Trigonal HgFI from first principles

The starting structure is that of CdI2 (P-3m1), with Cd replaced by Hg and half of the I replaced by F in one ordered arrangement.

VASP relaxed the cell in PBE+D3(BJ), with PBE PAW potentials (F, I, Hg), a 520 eV cutoff, Gaussian smearing of 0.1 eV. That geometry also served for the hybrid PBEsol0 (VASP) and r2SCAN+rVV10 (VASP).

Computing times, on virtual CPUs of a shared server
Method | k-points | One run
PBE+D3(BJ) (VASP) | 8×8×6 | 2.5 min on 1 CPU
r2SCAN+rVV10 (VASP) | 8×8×6 | 6.7 min on 2 CPUs
PBEsol0 (VASP) | 5×5×3 | 3.9 min on 4 CPUs
One run is the wall time to compute the 3-atom cell from scratch, at fixed geometry with those k-points, plus any analysis of its bands, orbitals and charges, which differs between methods.

A machine-learned potential finds that this structure, once disturbed, distorts and gains at least 75 meV per atom. Spin-orbit coupling is left out of the properties listed below, though the crystal holds Hg and I. The formation energy's elemental references include the I2 molecule.

Property | Method and value
Band gap (eV) | PBE+D3(BJ) gives 0.00, PBEsol0 gives 1.42, r2SCAN+rVV10 gives 0.25
Formation energy (eV/atom) | PBE+D3(BJ) gives −0.877
Volume per atom (Å³) | PBE+D3(BJ) gives 24.12

It has no band gap in PBE+D3(BJ).

The crystal is trigonal (P3m1). Its primitive cell in POSCAR format:
HgFI
1.0
4.0733 0 0
-2.0366 3.5276 0
0 0 5.036
F I Hg
1 1 1
Direct
0.6667 0.3333 0.7689
0.3333 0.6667 0.2911
0 0 0.94

Hg has 3 F at 2.50 and 3 I at 2.94 Å.